Relaxed structures: Er

A uniaxial stress strained pure Er along [001]. Positive strain is tensile. The atoms and the rest of the lattice relaxed, so that the only stress is the imposed one.

Er (Fm-3m), spin-polarized, relaxed in PBEsol (VASP):
{"group": "Fm-3m", "cell": {"a": 4.949}, "sites": [["Er", "4a", 0, 0, 0]]}

Er (Fm-3m), -1.6% uniaxial strain along [001], spin-polarized, relaxed in PBEsol (VASP):
{"group": "I4/mmm", "cell": {"a": 3.525, "c": 4.87}, "sites": [["Er", "2a", 0, 0, 0]]}

Er (Fm-3m), -0.8% uniaxial strain along [001], spin-polarized, relaxed in PBEsol (VASP):
{"group": "I4/mmm", "cell": {"a": 3.51, "c": 4.91}, "sites": [["Er", "2a", 0, 0, 0]]}

Er (Fm-3m), +0.8% uniaxial strain along [001], spin-polarized, relaxed in PBEsol (VASP):
{"group": "I4/mmm", "cell": {"a": 3.489, "c": 4.989}, "sites": [["Er", "2a", 0, 0, 0]]}

Er (Fm-3m), +1.6% uniaxial strain along [001], spin-polarized, relaxed in PBEsol (VASP):
{"group": "I4/mmm", "cell": {"a": 3.479, "c": 5.029}, "sites": [["Er", "2a", 0, 0, 0]]}

Er (Fm-3m), +1.6% uniaxial strain along [001], other dimensions held, spin-polarized, relaxed in PBEsol (VASP):
{"group": "I4/mmm", "cell": {"a": 3.5, "c": 5.029}, "sites": [["Er", "2a", 0, 0, 0]]}
